Computed properties of FeIn2 (Fddd)

FeIn2 was modelled from FeAl2 (Fddd) by replacing Al by In.

VASP relaxed the cell in PBEsol, with PBE PAW potentials (Fe, In_d), a 450 eV cutoff, Gaussian smearing of 0.1 eV. That geometry also served for the hybrid HSE06 (VASP) and r2SCAN (GPAW). A copy was also relaxed with the machine-learned potential PET-OMat-S.

Computing times, on virtual CPUs of a shared Intel Xeon server
Method | k-points | One run
PBEsol (VASP) | 11×11×11 | not given
r2SCAN (GPAW) | 11×11×11 | 27 min on 8 CPUs
HSE06 (VASP) | 6×6×6 | not given
PET-OMat-S | n/a | under 1 s on 1 CPU
PBEsol+DMFT (w2dynamics) | 8×8×8 | not given
One run is the wall time to compute the 6-atom cell from scratch, at fixed geometry with those k-points, plus any analysis of its bands, orbitals and charges, which differs between methods. DMFT's k-points and times are for primitive cells, which can have fewer atoms, and one run covers its bands and all the iterations of its loop.

A machine-learned potential finds that this structure, once disturbed, distorts and gains at least 252 meV per atom. The density of states is a broadened average over interpolated bands, and can be 20% or more from the value at the Fermi level itself. Bulk FeIn2 was computed with parallel spins. At its relaxed geometry under PBEsol, one antiparallel start ends about 125 meV per magnetic atom lower, so the moment, gap and stability given are not the ground state's.

The crystal is orthorhombic, Fddd (No. 70, origin choice 1), with a = 5.349 Å, b = 8.898 Å, c = 9.226 Å. Its sites are In 16f (0, 0.184, 0); Fe 8b (0, 0, 1/2).

Property | Method and value
Formation energy (eV/atom) | PBEsol gives 0.324, PET-OMat-S gives 0.343
Spin moment per atom (μB) | PBEsol gives 0.61, HSE06 gives 0.94, r2SCAN gives 0.76
Volume per atom (Å³) | PBEsol gives 18.30, PET-OMat-S gives 20.15
Density of states at E_F (states/eV per atom) | PBEsol gives 0.90, r2SCAN gives 0.54

It has no band gap in PBEsol, and the states at the Fermi level are mainly Fe d. Dynamical mean-field theory (PBEsol+DMFT in w2dynamics; U = 6.6 eV and J = 0.82 eV on Fe d) describes the paramagnet at 600 K. Such results depend on U and J. The paramagnet is a bad metal with frozen moments, and no quasiparticles at the Fermi level. It has unscreened d moments of up to 1.4 μB.

At 0 K, PET-OMat-S finds it unstable, with imaginary vibration at the zone centre (down to 59i cm⁻¹). In PBEsol it is unstable against its elements.